Relaxed structures: MnZrO3

In MnZrO3, every Mn atom was replaced by Fe, Ni or Cu. Each began in the structure of MnZrO3, and the atoms and the lattice relaxed within its symmetry.

FeZrO3 (R-3), held on the lattice of MnZrO3, spin-polarized, relaxed in PBEsol (VASP):
{"group": "R-3", "cell": {"a": 5.394, "c": 14.241}, "sites": [["Fe", "6c", 0, 0, 0.3497], ["O", "18f", 0.0052, 0.6964, 0.7508], ["Zr", "6c", 0, 0, 0.1469]]}
